Relaxed structures: Ti2VPd8

Films of Ti2VPd8 were cut with (001) or (100) faces. Each has the bulk's composition, and bare surfaces. Indices refer to the conventional cell of the ordered crystal (C2/m). The in-plane lattice was held at the bulk's, and all atoms relaxed.

The (001) surface of Ti2VPd8 (C2/m), 11.9 Å film, relaxed in PBEsol (Quantum ESPRESSO):
22
Lattice="3.8962 0 0 -1.9481 6.9028 0 0 0 24.2469" pbc="T T F"
Pd 1.948 4.378 6.633
Ti 1.948 1.815 7.261
Pd 0 5.973 7.606
Pd 0 3.292 8
Pd 0 0.648 8.563
V 1.948 4.954 9.143
Pd 1.948 2.321 9.696
Pd 0 6.554 10.313
Pd 0 3.882 10.733
Ti 0 1.26 11.175
Pd 1.948 5.464 11.82
Pd 1.948 2.461 12.427
Ti 0 6.665 13.071
Pd 0 4.043 13.514
Pd 0 1.371 13.934
Pd 1.948 5.604 14.551
V 1.948 2.971 15.104
Pd 1.948 0.374 15.684
Pd 0 4.633 16.247
Pd 0 1.952 16.641
Ti 1.948 6.11 16.986
Pd 1.948 3.547 17.614

The (100) surface of Ti2VPd8 (C2/m), 13.1 Å film, relaxed in PBEsol (Quantum ESPRESSO):
22
Lattice="3.8962 0 0 0 6.2517 0 0 0 25.2709" pbc="T T F"
Ti 0 5.314 6.748
Pd 1.948 0.814 7.003
Pd 0 2.733 7.484
Pd 1.948 4.562 8.067
Pd 0 0.346 8.852
V 1.948 2.183 9.301
Pd 0 3.997 9.904
Pd 1.948 6.054 10.699
Pd 0 1.587 11.258
Pd 1.948 3.47 11.675
Ti 0 5.246 12.214
Ti 1.948 1.253 13.057
Pd 0 3.03 13.596
Pd 1.948 4.913 14.013
Pd 0 0.445 14.572
Pd 1.948 2.502 15.367
V 0 4.316 15.97
Pd 1.948 6.153 16.419
Pd 0 1.938 17.204
Pd 1.948 3.766 17.787
Pd 0 5.686 18.268
Ti 1.948 1.186 18.523
